Monoclinic Ni3Bi2Te2 from first principles

The starting structure is a calculated one from the Alexandria database (agm005557122).

The geometry is from r2SCAN (VASP, 450 eV cutoff) under symmetry constraints. Values from PBEsol (GPAW) and the machine-learned potential PET-OMat-S follow a separate relaxation.

Computing times, on virtual CPUs of a shared Intel Xeon server
Method | k-points | One run
r2SCAN (VASP) | 11×11×7 | not given
PBEsol (GPAW) | 11×11×7 | 8.4 min on 8 CPUs
MS-B86bl (VASP) | 11×11×7 | not given
PET-OMat-S | n/a | under 1 s on 1 CPU
PBEsol+DMFT (w2dynamics) | 8×8×8 | not given
One run is the wall time to compute the 7-atom cell from scratch, at fixed geometry with those k-points, plus any analysis of its bands, orbitals and charges, which differs between methods. DMFT's k-points and times are for primitive cells, which can have fewer atoms, and one run covers its bands and all the iterations of its loop.

The properties listed below are for a state with no moment on Ni. The density of states is a broadened average over interpolated bands, and can be 20% or more from the value at the Fermi level itself. A review of the runs doubts the density of states, as the average over energy may be far from the value at the Fermi level itself, and can even change the other way.

Property | r2SCAN | PBEsol | PET-OMat-S
Formation energy (eV/atom) | −0.120 | −0.176 | −0.133
Volume per atom (Å³) | 20.89 | 20.16 | 21.13
Bulk modulus (GPa) | n/a | n/a | 74
Density of states at E_F (states/eV per atom) | 0.58 | 0.58 | n/a

It has no band gap in r2SCAN. Dynamical mean-field theory (PBEsol+DMFT in w2dynamics; U = 8.5 eV and J = 0.93 eV on Ni d; a static U of 2 eV on Te p) describes the paramagnet at 600 K. Such results depend on U and J, and some true Mott insulators stay metals. The paramagnet is a Fermi liquid. It has a mass enhancement of 1.2 and no large unscreened d moment.

At 0 K, PET-OMat-S finds no imaginary vibration in a supercell of 56 atoms.

data_Ni3Bi2Te2
_symmetry_space_group_name_H-M 'C2/m'
_symmetry_Int_Tables_number 12
_cell_length_a 12.458
_cell_length_b 4.051
_cell_length_c 6.777
_cell_angle_alpha 90
_cell_angle_beta 121.23
_cell_angle_gamma 90
loop_
_atom_site_label
_atom_site_fract_x
_atom_site_fract_y
_atom_site_fract_z
Ni1 0 0 0
Ni2 0.2553 0 0.2275
Te1 0.1238 0 0.7861
Bi1 0.6315 0 0.3022